Computed properties of In2AlGaSe4 (C2)

In2AlGaSe4 was modelled from InAlS2 (P-1) by replacing 50% of the Al by Ga in an ordered pattern, then replacing S by Se.

How was it computed?
Our DFT code relaxed the cell in PBEsol, with our DFT code's soft PAW datasets, plane waves to 420 eV, Gaussian smearing of 0.1 eV. A copy was also relaxed with the machine-learned potential MACE-MPA-0 and r2SCAN (VASP).

Computing times, on virtual CPUs of a shared AMD EPYC server
Method | k-points | One run
PBEsol (our DFT code) | 8×7×7 | 3.3 min on 1 CPU
r2SCAN (VASP) | 8×7×7 | not given
HSE06 (our DFT code) | 8×7×7 | 4.3 min on 12 CPUs
MACE-MPA-0 | n/a | under 1 s on 1 CPU
One run is the wall time to compute the 8-atom cell from scratch, at fixed geometry with those k-points, plus any analysis of its bands, orbitals and charges, which differs between methods.

What does the calculation predict?
Property | PBEsol | MACE-MPA-0 | r2SCAN
Band gap (eV) | 0.00 | n/a | 0.57
Formation energy (eV/atom) | −0.556 | −0.603 | −0.702
Volume per atom (Å³) | 24.93 | 28.31 | 27.24
Bulk modulus (GPa) | n/a | 16 | n/a
Harmonic-mean electron mass (m_e) | n/a | n/a | 0.301

It has no band gap in PBEsol.

What is known of its stability?
At 0 K, PBEsol finds it unstable, with imaginary vibration at the zone centre (down to 26i cm⁻¹).

Where are the atoms?
The crystal is monoclinic (C2). Its primitive cell in JSON:
{"lattice_angstrom": [[-6.2112, 0.0125, 0.0051], [-3.1147, -0.0797, 5.668], [-3.1076, 5.6721, 0.0583]], "species": ["Ga", "Al", "Se", "Se", "Se", "Se", "In", "In"], "fractional": [[0.25, 0.995, 0.505], [0.75, 0.0046, 0.4954], [0.1589, 0.6715, 0.4991], [0.8369, 0.3283, 0.501], [0.3411, 0.0009, 0.8285], [0.6631, 0.999, 0.1717], [0.25, 0.4659, 0.0341], [0.75, 0.5348, 0.9652]]}